Triclinic Ir2SnGeSe8 from first principles

This crystal was built from IrSnSe4 (C2/m) by replacing 50% of the Sn by Ge in an ordered pattern.

Method
The geometry is from r2SCAN+D3(BJ) (our DFT code, 500 eV cutoff) under symmetry constraints. Single-point runs followed with the hybrid HISS (our DFT code). Values from the hybrid HSE06+D3(BJ) (our DFT code) and rVV10 (our DFT code) follow a separate relaxation.

Computing times, on virtual CPUs of a shared AMD EPYC server
Method | k-points | One run
r2SCAN+D3(BJ) (our DFT code) | 6×5×5 | 3.1 min on 2 CPUs
rVV10 (our DFT code) | 6×5×5 | 72 s on 2 CPUs
LAK (VASP) | 6×5×5 | not given
HISS (our DFT code) | 6×5×5 | 2.9 min on 12 CPUs
HSE06+D3(BJ) (our DFT code) | 6×5×5 | 1.7 min on 8 CPUs
One run is the wall time to compute the 12-atom cell from scratch, at fixed geometry with those k-points, plus any analysis of its bands, orbitals and charges, which differs between methods.

HSE06+D3(BJ) (our DFT code): In tests on layered crystals, this functional made a layer's own lattice about 1% too small, and put the layers about 3% too close. HSE06+D3(BJ) tends to make a metal's bands too wide and its moments too large, so a GGA is often nearer to measurement. HISS tends to make a metal's bands too wide and its moments too large, so a GGA is often nearer to measurement. HISS is a doubly range-separated hybrid on PBE, with exact exchange only at middle range. The density of states is a broadened average over interpolated bands, and can be 20% or more from the value at the Fermi level itself.

Structure
The crystal is triclinic (P-1). Its primitive cell in extended XYZ format, in Å:
12
Lattice="1.8321 1.2109 -5.6146 7.348 0.0011 0.0074 -3.6751 -6.5103 -0.0156" pbc="T T T"
Se 5.504 -3.095 -4.307
Se 1.83 -3.017 -4.249
Se 0.001 -2.203 -1.316
Se 3.675 -2.281 -1.374
Se -1.906 -5.253 -1.453
Se 1.906 -5.258 -1.451
Se 7.411 -0.045 -4.17
Se 3.599 -0.04 -4.172
Ge 0 0 0
Sn 3.674 0.001 0.004
Ir -1.838 -3.255 -0.008
Ir 1.836 -3.255 -0.004

Stability
At 0 K, r2SCAN+D3(BJ) finds it unstable, with imaginary vibration at the zone centre (down to 65i cm⁻¹).

Properties
Property | r2SCAN+D3(BJ) | HSE06+D3(BJ) | rVV10 | HISS
Formation energy (eV/atom) | −0.340 | −0.348 | −0.245 | n/a
Volume per atom (Å³) | 22.40 | 20.97 | 23.61 | n/a
Bulk modulus (GPa) | n/a | n/a | 46 | n/a
Density of states within 0.4 eV of E_F (states/eV per atom) | 0.60 | 0.43 | 0.65 | 0.46
Shear modulus (GPa) | n/a | n/a | 15 | n/a

It has no band gap in r2SCAN+D3(BJ), and the states at the Fermi level are mainly Se p and Ir d. It has none in HISS or HSE06+D3(BJ) either.